Relaxed structures: Cd2GaTaAs4

In Cd2GaTaAs4, every As atom was replaced by P or Bi. Each began in the structure of Cd2GaTaAs4, and the atoms and the lattice relaxed within its symmetry.

Cd2GaTaP4 (Pmm2), held on the lattice of Cd2GaTaAs4, relaxed in PBEsol:
{"group": "Pmm2", "cell": {"a": 4.083, "b": 8.308, "c": 6.022}, "sites": [["Cd", "2g", 0, 0.2573, 0.0018], ["Ga", "1d", 0.5, 0.5, 0.484], ["P", "1a", 0, 0, 0.2871], ["P", "1b", 0, 0.5, 0.2682], ["P", "2h", 0.5, 0.2452, 0.7228], ["Ta", "1c", 0.5, 0, 0.5115]]}
